Relaxed structures: K2H6CoP2O8

In K2H6CoP2O8, one O atom in 16 (2-fold site) was replaced by N or S. All runs used one cell of 38 atoms, in which the atoms and the lattice relaxed.

K2H6CoP2O8 (C2/m), spin-polarized, relaxed in HSE06:
{"group": "C2/m", "cell": {"a": 12.673, "b": 5.331, "c": 7.429, "beta": 115.06}, "sites": [["Co", "2a", 0, 0, 0], ["H", "4i", 0.2335, 0, 0.6271], ["H", "8j", 0.0333, 0.1482, 0.3468], ["K", "4i", 0.1627, 0.5, 0.7832], ["O", "4i", 0.0123, 0, 0.717], ["O", "4i", 0.0781, 0.5, 0.3605], ["O", "8j", 0.133, 0.2642, 0.1118], ["P", "4i", 0.1476, 0.5, 0.236]]}

N substituting for O (2-fold site) in K2H6CoP2O8 (C2/m), 1 in 16, spin-polarized, relaxed in HSE06:
38
Lattice="6.3269 -2.6685 0.0362 3.1188 2.6632 6.6868 -3.2115 -5.3506 6.6633" pbc="T T T"
Co 6.301 -2.669 0.06
O 5.264 -2.631 1.981
H 5.647 -3.404 2.427
H 5.647 -1.826 2.379
H 2.157 -2.719 2.532
H 0.894 -0.003 4.226
O 3.24 0.186 4.234
O 3.257 -5.549 4.253
H 3.845 -3.497 4.435
H 3.833 -1.887 4.419
N 4.198 -2.684 4.945
P 2.012 -5.401 5.107
P 2.005 0.04 5.102
K -0.451 -2.681 5.213
K 5.823 -0.01 5.26
O 1.91 -4.085 5.883
O 1.908 -1.276 5.878
O 1.736 -6.593 6.015
O 8.067 -1.435 6.048
Co 3.186 -2.68 6.577
O 4.452 -4.082 7.42
O -1.894 -3.93 7.422
O 4.442 -1.273 7.421
O 4.41 1.243 7.491
K 0.332 -5.358 8.146
K 6.679 -2.67 8.168
P 4.227 -5.328 8.272
P 4.21 -0.038 8.288
O 2.121 -2.682 8.391
H 2.446 -3.474 8.864
H 2.441 -1.885 8.862
O 2.942 -5.305 9.09
O 2.927 -0.084 9.105
H 5.293 -5.315 9.202
H 4.03 -2.691 10.906
H 0.576 -3.492 11.074
H 0.589 -1.889 11.082
O 0.958 -2.696 11.505

N substituting for O (2-fold site) in K2H6CoP2O8 (C2/m), 1 in 16, spin-polarized, relaxed in PBEsol:
38
Lattice="6.2787 -2.6411 -0.0083 3.0465 2.6293 6.512 -3.2353 -5.3009 6.5427" pbc="T T T"
Co 6.246 -2.643 0.015
O 5.207 -2.586 1.88
H 5.57 -1.75 2.287
H 5.575 -3.358 2.374
H 2.137 -2.666 2.56
O 3.224 -5.542 4.106
H 0.825 0.009 4.056
O 3.199 0.218 4.066
H 3.801 -3.5 4.32
H 3.783 -1.875 4.289
N 4.139 -2.673 4.844
P 1.956 -5.372 4.946
P 1.953 0.047 4.936
K -0.492 -2.613 5.126
K 5.705 -0.066 5.113
O 1.843 -4.049 5.73
O 1.854 -1.278 5.715
O 1.661 -6.572 5.866
O 7.959 -1.398 5.857
Co 3.129 -2.661 6.401
O 4.387 -1.28 7.242
O 4.386 -4.026 7.257
O -1.94 -3.916 7.267
O 4.315 1.251 7.308
K 0.275 -5.302 7.92
K 6.584 -2.648 7.913
P 4.13 -5.287 8.097
O 2.072 -2.652 8.141
P 4.12 -0.042 8.115
H 2.388 -3.458 8.634
H 2.385 -1.829 8.623
O 2.814 -5.264 8.893
O 2.808 -0.111 8.91
H 5.19 -5.3 9.055
H 3.899 -2.698 10.55
H 0.483 -3.502 10.828
H 0.502 -1.851 10.841
O 0.869 -2.685 11.272

N substituting for O (2-fold site) in K2H6CoP2O8 (C2/m), 1 in 16, spin-polarized, relaxed in r2SCAN:
38
Lattice="6.2838 -2.6497 -0.0086 3.0545 2.6519 6.4964 -3.2474 -5.3399 6.5261" pbc="T T T"
Co 6.254 -2.652 0.012
O 5.162 -2.617 1.895
H 5.536 -1.816 2.316
H 5.53 -3.391 2.36
H 2.115 -2.694 2.556
H 0.859 -0.008 4.023
O 3.228 -5.53 4.099
O 3.21 0.179 4.067
H 3.825 -3.493 4.292
H 3.816 -1.88 4.274
N 4.154 -2.679 4.816
P 1.961 -5.387 4.924
P 1.959 0.04 4.914
K -0.495 -2.661 5.125
K 5.732 -0.015 5.107
O 1.845 -4.077 5.719
O 1.847 -1.272 5.704
O 1.663 -6.587 5.821
O 7.968 -1.411 5.811
Co 3.127 -2.671 6.382
O 4.375 -4.057 7.25
O 4.366 -1.274 7.242
O -1.953 -3.926 7.276
O 4.328 1.246 7.295
K 0.269 -5.348 7.904
K 6.585 -2.652 7.886
P 4.122 -5.309 8.092
O 2.04 -2.666 8.143
P 4.118 -0.032 8.103
H 2.342 -3.463 8.633
H 2.345 -1.868 8.631
O 2.816 -5.275 8.881
O 2.815 -0.079 8.893
H 5.172 -5.312 9.042
H 3.932 -2.676 10.51
H 0.528 -3.493 10.768
H 0.549 -1.891 10.779
O 0.919 -2.701 11.204

N substituting for O (2-fold site) in K2H6CoP2O8 (C2/m), 1 in 16, spin-polarized, relaxed in r2SCAN+rVV10:
38
Lattice="6.2446 -2.638 -0.0612 2.9821 2.644 6.3374 -3.2795 -5.3098 6.4117" pbc="T T T"
Co 6.214 -2.639 -0.046
O 5.075 -2.62 1.805
H 5.44 -1.827 2.247
H 5.433 -3.402 2.27
H 2.078 -2.672 2.586
H 0.826 -0.008 3.827
O 3.202 -5.496 3.948
O 3.178 0.186 3.914
H 3.787 -1.863 4.136
H 3.804 -3.474 4.158
P 1.916 -5.353 4.743
N 4.125 -2.658 4.687
P 1.911 0.046 4.736
K 5.641 -0.012 4.993
K -0.534 -2.643 5.068
O 1.789 -4.048 5.545
O 1.792 -1.262 5.533
O 1.603 -6.554 5.634
O 7.867 -1.394 5.576
Co 3.058 -2.652 6.23
O 4.287 -4.03 7.104
O 4.279 -1.269 7.107
O 4.244 1.245 7.138
O -2.003 -3.905 7.174
K 6.492 -2.639 7.615
K 0.212 -5.317 7.679
P 4.021 -5.282 7.943
O 1.928 -2.65 7.963
P 4.024 -0.022 7.958
H 2.222 -3.45 8.456
H 2.228 -1.855 8.461
O 2.699 -5.247 8.703
O 2.705 -0.06 8.722
H 5.053 -5.288 8.912
H 3.833 -2.644 10.149
H 0.475 -3.464 10.509
H 0.497 -1.862 10.526
O 0.865 -2.674 10.954

S substituting for O (2-fold site) in K2H6CoP2O8 (C2/m), 1 in 16, spin-polarized, relaxed in HSE06:
38
Lattice="6.3732 -2.6439 -0.0637 3.124 2.8526 6.8164 -3.3912 -5.4178 6.7521" pbc="T T T"
Co 6.374 -2.623 0.062
O 5.173 -3.049 1.725
H 5.539 -3.924 2.022
H 2.131 -2.778 2.506
H 5.227 -2.491 2.518
H 3.725 -3.319 3.993
H 0.935 0.157 4.202
O 3.144 -5.582 4.324
H 3.677 -0.781 4.377
O 3.272 0.155 4.371
S 4.527 -2.497 4.683
P 1.908 -5.385 5.188
P 1.912 0.161 5.205
K -0.544 -2.676 5.328
K 5.991 0.354 5.345
O 1.797 -4.055 5.921
O 8.176 -1.178 5.875
O 1.764 -1.1 6.013
O 1.646 -6.569 6.122
Co 3.149 -2.638 6.691
O 4.403 -4.125 7.518
O 4.454 -1.179 7.524
O 4.439 1.353 7.551
O 4.213 -6.637 7.717
K 0.221 -5.361 8.178
K 6.586 -2.725 8.274
P 4.061 -5.298 8.435
P 4.222 0.072 8.359
O 2.002 -2.616 8.547
H 2.331 -3.454 8.959
H 2.401 -1.858 9.009
O 2.91 0.051 9.143
O 2.772 -5.09 9.213
H 5.102 -5.316 9.4
H 3.931 -2.528 11.112
H 0.486 -3.1 11.278
H 0.466 -1.54 11.472
O 0.849 -2.398 11.828

S substituting for O (2-fold site) in K2H6CoP2O8 (C2/m), 1 in 16, spin-polarized, relaxed in PBEsol:
38
Lattice="6.2982 -2.6105 -0.117 3.0527 2.8718 6.6559 -3.3937 -5.3117 6.5683" pbc="T T T"
Co 6.301 -2.595 0.016
O 5.098 -3.015 1.649
H 5.471 -3.914 1.945
H 2.122 -2.808 2.506
H 5.157 -2.46 2.468
H 3.612 -3.223 3.808
H 0.868 0.251 4.013
O 3.114 -5.472 4.112
H 3.645 -0.761 4.229
O 3.232 0.225 4.21
S 4.417 -2.408 4.539
P 1.856 -5.275 4.971
P 1.855 0.221 5.029
K -0.583 -2.61 5.198
K 5.871 0.415 5.218
O 1.732 -3.937 5.713
O 8.035 -1.101 5.699
O 1.686 -1.071 5.813
O 1.586 -6.467 5.914
Co 3.063 -2.547 6.476
O 4.314 -3.994 7.265
O 4.366 -1.119 7.288
O 4.379 1.425 7.412
O -2.167 -3.91 7.591
K 0.182 -5.241 7.937
K 6.49 -2.637 7.959
P 3.972 -5.173 8.199
P 4.14 0.11 8.177
O 1.906 -2.528 8.305
H 2.25 -3.387 8.719
H 2.315 -1.755 8.772
O 2.673 -4.957 8.983
O 2.807 0.077 8.953
H 5.028 -5.184 9.169
H 3.804 -2.401 10.715
H 0.399 -3.013 10.982
H 0.395 -1.416 11.158
O 0.781 -2.296 11.529

S substituting for O (2-fold site) in K2H6CoP2O8 (C2/m), 1 in 16, spin-polarized, relaxed in r2SCAN:
38
Lattice="6.3399 -2.6294 -0.1222 3.0381 2.8262 6.561 -3.4402 -5.3955 6.5761" pbc="T T T"
Co 6.339 -2.614 -0.047
O 5.086 -2.93 1.598
H 5.426 -3.804 1.937
H 5.201 -2.331 2.357
H 2.037 -2.711 2.583
H 3.826 -3.374 3.851
H 0.919 0.116 3.908
O 3.147 -5.539 4.101
H 3.658 -0.824 4.187
O 3.246 0.124 4.161
S 4.52 -2.486 4.578
P 1.877 -5.359 4.923
P 1.855 0.127 4.948
K -0.593 -2.703 5.214
K 5.876 0.34 5.161
O 8.058 -1.198 5.565
O 1.742 -4.046 5.689
O 1.585 -6.561 5.829
O 1.687 -1.132 5.763
Co 3.056 -2.629 6.47
O 4.29 -4.087 7.328
O 4.31 -1.172 7.345
O 4.322 1.358 7.311
O -2.204 -3.977 7.527
K 0.131 -5.362 7.874
K 6.482 -2.683 7.872
P 3.942 -5.304 8.186
P 4.068 0.098 8.151
O 1.83 -2.646 8.292
H 2.169 -3.489 8.69
H 2.224 -1.904 8.784
O 2.619 -5.154 8.928
O 2.731 0.112 8.896
H 4.952 -5.349 9.183
H 3.843 -2.51 10.554
H 0.415 -3.12 10.812
H 0.403 -1.563 11.032
O 0.775 -2.43 11.385

S substituting for O (2-fold site) in K2H6CoP2O8 (C2/m), 1 in 16, spin-polarized, relaxed in r2SCAN+rVV10:
38
Lattice="6.2972 -2.6227 -0.1869 2.9384 2.8009 6.3447 -3.4874 -5.3817 6.4473" pbc="T T T"
Co 6.297 -2.609 -0.128
O 4.984 -2.898 1.474
H 5.322 -3.767 1.833
H 5.09 -2.291 2.23
H 1.976 -2.678 2.642
H 3.84 -3.443 3.734
H 0.871 0.082 3.66
O 3.117 -5.523 3.916
H 3.603 -0.851 3.994
O 3.193 0.097 3.961
S 4.483 -2.495 4.439
P 1.823 -5.349 4.702
P 1.786 0.101 4.719
K 5.755 0.306 5.03
K -0.645 -2.712 5.146
O 7.937 -1.218 5.27
O 1.67 -4.042 5.475
O 1.611 -1.153 5.542
O 1.516 -6.552 5.601
Co 2.959 -2.624 6.276
O 4.206 1.353 7.125
O 4.031 -6.587 7.204
O 4.171 -4.072 7.151
O 4.184 -1.171 7.172
K 6.356 -2.673 7.52
K 0.048 -5.339 7.611
P 3.817 -5.295 7.997
P 3.931 0.102 7.971
O 1.674 -2.657 8.063
H 2.02 -3.498 8.463
H 2.052 -1.914 8.567
O 2.477 -5.158 8.71
O 2.574 0.123 8.678
H 4.807 -5.341 9.012
H 3.714 -2.524 10.092
H 0.348 -3.132 10.472
H 0.317 -1.578 10.703
O 0.687 -2.445 11.063
